Relaxed structures: ScCo3B2

The amount of C in ScCo3B2 was varied, by putting it in place of one B atom in cells of 36, 18 and 12 atoms. In each cell the atoms and the lattice relaxed.

C substituting for B in ScCo3B2 (P6/mmm), 8.33% C, relaxed in PBE (Quantum ESPRESSO):
{"group": "R32", "cell": {"a": 8.464, "c": 17.731}, "sites": [["B", "3a", 0, 0, 0], ["B", "6c", 0, 0, 0.1654], ["B", "6c", 0, 0, 0.3355], ["B", "9d", 0, 0.3397, 0], ["B", "9e", 0, 0.3433, 0.5], ["C", "3b", 0, 0, 0.5], ["Co", "18f", 0.0006, 0.168, 0.9187], ["Co", "18f", 0.0008, 0.1657, 0.2504], ["Co", "18f", 0.0015, 0.1664, 0.4219], ["Sc", "9d", 0, 0.664, 0], ["Sc", "9e", 0, 0.6608, 0.5]]}

C substituting for B in ScCo3B2 (P6/mmm), 16.7% C, relaxed in PBE (Quantum ESPRESSO):
{"group": "R32", "cell": {"a": 8.454, "c": 8.85}, "sites": [["B", "6c", 0, 0, 0.1718], ["B", "9e", 0, 0.3461, 0.5], ["C", "3b", 0, 0, 0.5], ["Co", "9d", 0, 0.1647, 0], ["Co", "18f", 0.0015, 0.1671, 0.6546], ["Sc", "9e", 0, 0.6598, 0.5]]}

C substituting for B in ScCo3B2 (P6/mmm), 25% C, relaxed in PBE (Quantum ESPRESSO):
12
Lattice="-4.2301 0 2.4423 4.2301 0 2.4423 0 5.867 0" pbc="T T T"
Sc 0 0 0
Sc 0 2.934 0
Co 2.108 1.416 1.234
Co 2.108 4.451 1.234
B -1.41 0 2.442
C 1.41 0 2.442
Co 0.015 1.416 2.442
B -1.41 2.934 2.442
B 1.41 2.934 2.442
Co 0.015 4.451 2.442
Co 2.108 1.416 3.651
Co 2.108 4.451 3.651
